Orthorhombic Ta2WMoSe8 from first principles

The starting structure is that of WSe2 (P6_3/mmc), with 1/2 of the W replaced by Ta and 1/4 of the W replaced by Mo in one ordered arrangement.

We optimised the atoms and lattice with plane-wave PBE+D3(BJ) in VASP, keeping the symmetry. For comparison we relaxed it with r2SCAN+rVV10 (VASP).

Computing times, on virtual CPUs of a shared server
Method | k-points | One run
PBE+D3(BJ) (VASP) | 10×3×6 | 4.6 min on 2 CPUs
r2SCAN+rVV10 (VASP) | 10×3×6 | 3.3 min on 16 CPUs
One run is the wall time to compute the 12-atom cell from scratch, at fixed geometry with those k-points, plus any analysis of its bands, orbitals and charges, which differs between methods.

The density of states is a broadened average over interpolated bands, and can be 20% or more from the value at the Fermi level itself. The orbitals' densities at the program's own Fermi level add up to more than the PBE+D3(BJ) density of states. Two such values in three are over 10% too low, and some by half.

{"space_group": "Pmm2 (No. 25)", "abc_angstrom": [3.352, 12.626, 5.814], "angles": [90, 90, 90], "sites": [["Se", "2h", 0.5, 0.3668, 0.1649], ["Se", "2h", 0.5, 0.1349, 0.8343], ["Se", "2g", 0, 0.3677, 0.6727], ["Se", "2g", 0, 0.1314, 0.3279], ["Mo", "1d", 0.5, 0.5, 0.8338], ["Ta", "1b", 0, 0.5, 0.3361], ["Ta", "1a", 0, 0, 0.6698], ["W", "1c", 0.5, 0, 0.1607]]}

Formation energy (eV/atom): PBE+D3(BJ) gives −0.699
Volume per atom (Å³): PBE+D3(BJ) gives 20.50, r2SCAN+rVV10 gives 21.54
Density of states within 0.4 eV of E_F (states/eV per atom): PBE+D3(BJ) gives 0.47, r2SCAN+rVV10 gives 0.42

It has no band gap in PBE+D3(BJ), and the states at the Fermi level are mainly Ta d, Se p and Mo d.